Orthorhombic Pd4GeSi from first principles

Pd4GeSi was derived from Ni4GeSi (Pmmn; itself made from Ni2Si by substitution) by replacing Ni by Pd.

How was it computed?
We optimised the atoms and lattice with plane-wave PBE in VASP, keeping the symmetry. For comparison we relaxed it with the machine-learned potential MACE-MPA-0.

Computing times, on virtual CPUs of a shared server
Method | k-points | One run
PBE (VASP) | 8×6×4 | 3.2 min on 2 CPUs
r2SCAN (VASP) | 8×6×4 | 3.5 min on 12 CPUs
MACE-MPA-0 | n/a | under 1 s on 1 CPU
One run is the wall time to compute the 12-atom cell from scratch, at fixed geometry with those k-points, plus any analysis of its bands, orbitals and charges, which differs between methods.

A machine-learned potential finds that this structure, once disturbed, distorts and gains at least 138 meV per atom. The density of states is a broadened average over interpolated bands, and can be 20% or more from the value at the Fermi level itself.

Where are the atoms?
The crystal is orthorhombic (Pmmn). Its primitive cell in POSCAR format:
Pd4GeSi
1.0
0 0 4.378
5.681 0 0
0 7.1938 0
Si Pd Ge
2 8 2
Direct
0.5 0.5 0.065
0 0 0.935
0.5 0.5 0.3985
0 0 0.6015
0.5 0.2522 0.7555
0.5 0.7478 0.7555
0 0.5 0.9133
0.5 0 0.0867
0 0.2478 0.2445
0 0.7522 0.2445
0 0.5 0.5703
0.5 0 0.4297

What is known of its stability?
At 0 K, MACE-MPA-0 finds it unstable, with imaginary vibration at the zone centre (down to 94i cm⁻¹).

What does the calculation predict?
Method | Formation energy (eV/atom) | Volume per atom (Å³) | Density of states within 0.4 eV of E_F (states/eV per atom)
PBE | −0.444 | 14.91 | 0.47
MACE-MPA-0 | −0.475 | 14.92 | n/a

It has no band gap in PBE.